Relaxed structures: LiNbO3

In LiNbO3, every Li atom was replaced by K, Cu or Ag. Each began in the structure of LiNbO3, and the atoms and the lattice relaxed within its symmetry.

CuNbO3 (R3c), relaxed in PBEsol (VASP):
{"group": "R3c", "cell": {"a": 5.154, "c": 14.265}, "sites": [["Cu", "6a", 0, 0, 0.2542], ["Nb", "6a", 0, 0, 0.4963], ["O", "18b", 0.002, 0.3803, 0.2538]]}
